WZrSb2Cl2 (P-6m2)

WZrSb2Cl2 was modelled from WMoAs2Cl2 (P-6m2; itself made from WSe2 by substitution) by replacing As by Sb, then replacing Mo by Zr.

rev-vdW-DF2: plane-wave DFT (VASP), gave the structure

Computing times, on virtual CPUs of a shared server
Method | k-points | One run
rev-vdW-DF2 (VASP) | 13×13×3 | 59 s on 6 CPUs
SCAN (VASP) | 13×13×3 | 2.3 min on 6 CPUs
One run is the wall time to compute the 6-atom cell from scratch, at fixed geometry with those k-points, plus any analysis of its bands, orbitals and charges, which differs between methods.

The density of states is a broadened average over interpolated bands, and can be 20% or more from the value at the Fermi level itself.

{"space_group": "P-6m2 (No. 187)", "abc_angstrom": [3.297, 3.297, 14.485], "angles": [90, 90, 120], "sites": [["Cl", "2h", 0.3333, 0.6667, 0.3789], ["Sb", "2i", 0.6667, 0.3333, 0.144], ["Zr", "1f", 0.6667, 0.3333, 0.5], ["W", "1c", 0.3333, 0.6667, 0]]}

Property | rev-vdW-DF2
Formation energy (eV/atom) | −0.711
Volume per atom (Å³) | 22.73
Density of states at E_F (states/eV per atom) | 0.48

It has no band gap in rev-vdW-DF2, and the states at the Fermi level are mainly W d and Sb p.